Relaxed structures: InAl2BP4

One point defect at a time was put into InAl2BP4: In-on-B antisite; Al vacancy (site 1 of 2); P vacancy (site 4 of 4). The perfect cell has 32 atoms. Its lattice was held, and the atoms relaxed.

InAl2BP4 (Pm), relaxed in r2SCAN:
{"group": "Pm", "cell": {"a": 6.591, "b": 3.767, "c": 6.657, "beta": 110.38}, "sites": [["Al", "1a", 0.0014, 0, 0.9995], ["Al", "1b", 0.9978, 0.5, 0.4982], ["B", "1a", 0.5036, 0, 0.4959], ["In", "1b", 0.4953, 0.5, 0.9959], ["P", "1a", 0.3788, 0, 0.1742], ["P", "1a", 0.8426, 0, 0.6139], ["P", "1b", 0.3891, 0.5, 0.5926], ["P", "1b", 0.8915, 0.5, 0.1298]]}

InAl2BP4 (Pm), relaxed in PBEsol:
{"group": "Pm", "cell": {"a": 6.564, "b": 3.745, "c": 6.633, "beta": 110.3}, "sites": [["Al", "1a", 0.0018, 0, 0.9982], ["Al", "1b", 0.9987, 0.5, 0.4991], ["B", "1a", 0.5039, 0, 0.4973], ["In", "1b", 0.4942, 0.5, 0.9949], ["P", "1a", 0.3794, 0, 0.1764], ["P", "1a", 0.8404, 0, 0.6131], ["P", "1b", 0.3908, 0.5, 0.5912], ["P", "1b", 0.8908, 0.5, 0.1299]]}

A neutral In-on-B antisite in InAl2BP4 (Pm), 32-atom cell, relaxed in r2SCAN:
32
Lattice="4.3998 0 6.1516 -2.2571 7.5338 6.1922 -2.2571 -7.5338 6.1922" pbc="T T T"
In 2.125 0 3.105
Al -2.242 -3.779 6.181
Al -2.242 0 6.189
Al -2.242 3.779 6.181
Al 1.047 -1.957 6.26
Al 1.047 1.957 6.26
P -0.028 0 7.132
P -0.06 -3.804 7.203
P -0.06 3.804 7.203
B 0.002 0 9.233
B -0.063 -3.686 9.279
In -3.279 -1.962 9.296
In 3.199 -1.942 9.266
In 3.199 1.942 9.266
In -3.279 1.962 9.296
B -0.063 3.686 9.279
P -0.853 -1.869 9.91
P -0.853 1.869 9.91
P 1.795 -3.812 10.013
P 1.861 0 10.01
P 1.795 3.812 10.013
P -1.111 -5.269 10.097
P -1.111 5.269 10.097
Al -1.144 -1.938 12.299
Al -1.144 1.938 12.299
Al -4.481 0 12.383
P 1.03 -5.661 13.014
P 1.046 -1.893 13.007
P -2.248 0 12.978
P 1.046 1.893 13.007
P 1.03 5.661 13.014
P -0.061 0 16.279

A neutral In-on-B antisite in InAl2BP4 (Pm), 32-atom cell, relaxed in PBEsol:
32
Lattice="4.3889 0 6.1327 -2.2444 7.4897 6.168 -2.2444 -7.4897 6.168" pbc="T T T"
In 2.114 0 3.101
Al -2.217 -3.754 6.151
Al 1.045 -1.947 6.24
Al -2.22 0 6.162
Al 1.045 1.947 6.24
Al -2.217 3.754 6.151
P -0.021 0 7.122
P -0.056 -3.784 7.193
P -0.056 3.784 7.193
B -0.062 -3.66 9.241
In 3.192 -1.932 9.236
B 0.001 0 9.197
In 3.192 1.932 9.236
B -0.062 3.66 9.241
In -3.253 -1.958 9.263
In -3.253 1.958 9.263
P -0.83 -1.851 9.864
P -0.83 1.851 9.864
P 1.781 -3.793 9.973
P 1.848 0 9.971
P 1.781 3.793 9.973
P -1.101 -5.223 10.059
P -1.101 5.223 10.059
Al -1.131 -1.937 12.246
Al -1.131 1.937 12.246
Al -4.447 0 12.338
P -2.221 0 12.934
P 1.036 -5.626 12.967
P 1.052 -1.882 12.963
P 1.052 1.882 12.963
P 1.036 5.626 12.967
P -0.048 0 16.216

A neutral Al vacancy (site 1 of 2) in InAl2BP4 (Pm), 32-atom cell, relaxed in r2SCAN:
31
Lattice="4.3998 0 6.1516 -2.2571 7.5338 6.1922 -2.2571 -7.5338 6.1922" pbc="T T T"
B 2.195 0 3.226
Al 1.09 -1.9 6.16
Al -2.208 0 6.167
Al 1.09 1.9 6.16
P -0.037 -3.767 7.162
P -0.017 0 7.158
P -0.037 3.767 7.162
In 3.288 -1.826 8.949
In 3.288 1.826 8.949
B -0.057 -3.774 9.239
B -0.057 3.774 9.239
B -0.042 0 9.273
In -3.433 -1.768 9.443
In -3.433 1.768 9.443
P -1.022 -5.605 9.933
P 1.838 -3.712 9.91
P 1.86 0 9.95
P 1.838 3.712 9.91
P -1.022 5.605 9.933
P -0.943 -1.832 10.035
P -0.943 1.832 10.035
Al 2.165 -3.789 12.276
Al 2.165 3.789 12.276
Al -1.153 -1.838 12.506
Al -1.153 1.838 12.506
P 1.16 -5.881 12.612
P 1.16 5.881 12.612
P 1.085 -1.893 13.099
P 1.085 1.893 13.099
P -2.117 0 13.636
P -0.679 0 16.835

A neutral Al vacancy (site 1 of 2) in InAl2BP4 (Pm), 32-atom cell, relaxed in PBEsol:
31
Lattice="4.3889 0 6.1327 -2.2444 7.4897 6.168 -2.2444 -7.4897 6.168" pbc="T T T"
B 2.178 0 3.222
Al -2.214 -3.776 6.103
Al 1.105 -1.887 6.147
Al -2.182 0 6.135
Al 1.105 1.887 6.147
Al -2.214 3.776 6.103
P -0.028 -3.741 7.157
P -0.005 0 7.152
P -0.028 3.741 7.157
In 3.286 -1.822 8.905
In 3.286 1.822 8.905
B -0.061 -3.744 9.215
B -0.042 0 9.239
B -0.061 3.744 9.215
In -3.413 -1.744 9.409
In -3.413 1.744 9.409
P -1.003 -5.572 9.893
P 1.83 -3.692 9.872
P 1.854 0 9.903
P 1.83 3.692 9.872
P -1.003 5.572 9.893
P -0.92 -1.826 9.991
P -0.92 1.826 9.991
P 1.196 -5.894 12.543
Al -1.153 -1.821 12.457
Al -1.153 1.821 12.457
P 1.196 5.894 12.543
P 1.085 -1.882 13.053
P 1.085 1.882 13.053
P -2.159 0 13.582
P -0.677 0 16.788

A neutral P vacancy (site 4 of 4) in InAl2BP4 (Pm), 32-atom cell, relaxed in r2SCAN:
31
Lattice="4.3998 0 6.1516 -2.2571 7.5338 6.1922 -2.2571 -7.5338 6.1922" pbc="T T T"
In -1.113 -1.864 3.18
In -0.661 1.883 3.498
Al 1.071 -1.852 6.133
Al 4.295 -0.005 6.176
Al 0.948 1.883 6.181
P 3.232 1.883 6.984
P -0.088 -3.705 7.116
P -0.075 0.003 7.156
P -0.075 3.764 7.156
B 0.173 -3.167 9.019
B 0.173 6.934 9.019
B -0.004 0.096 9.251
B -0.004 3.671 9.251
In -3.371 -1.903 9.372
P -0.854 -1.721 9.893
P -0.854 5.488 9.893
P 1.713 -3.758 9.999
P 1.885 0.092 9.988
P -0.95 1.883 9.966
P 1.885 3.675 9.988
Al -1.186 -1.915 12.326
Al 2.127 -0.002 12.317
Al 2.127 3.768 12.317
Al 2.038 -3.762 12.368
Al -1.206 1.883 12.417
P 1.009 1.883 13.023
P 0.987 -1.851 13.066
P 0.987 5.618 13.066
P -2.345 -0.062 13.308
In 0.96 1.883 15.461
P -0.544 -0.009 16.192

A neutral P vacancy (site 4 of 4) in InAl2BP4 (Pm), 32-atom cell, relaxed in PBEsol:
31
Lattice="4.3889 0 6.1327 -2.2444 7.4897 6.168 -2.2444 -7.4897 6.168" pbc="T T T"
In -1.102 -1.859 3.19
In -0.64 1.872 3.488
Al 1.067 -1.843 6.104
Al 0.951 1.872 6.132
Al 4.285 -0.008 6.16
P 3.218 1.872 6.982
P -0.088 -3.687 7.094
P -0.066 0.005 7.139
P -0.066 3.739 7.139
B 0.176 -3.143 8.977
B 0.176 6.887 8.977
B 0 0.108 9.21
B 0 3.637 9.21
In -3.347 -1.886 9.358
P -0.828 -1.693 9.851
P 1.879 0.103 9.941
P -0.925 1.872 9.917
P 1.879 3.642 9.941
P -0.828 5.438 9.851
P 1.696 -3.743 9.968
Al 2.04 -3.737 12.328
Al -1.177 -1.902 12.272
Al 2.14 -0.003 12.267
Al 2.14 3.747 12.267
Al -1.195 1.872 12.363
P 0.987 -1.832 13.037
P 1.016 1.872 12.978
P 0.987 5.577 13.037
P -2.333 -0.058 13.262
In 0.974 1.872 15.411
P -0.549 -0.001 16.136
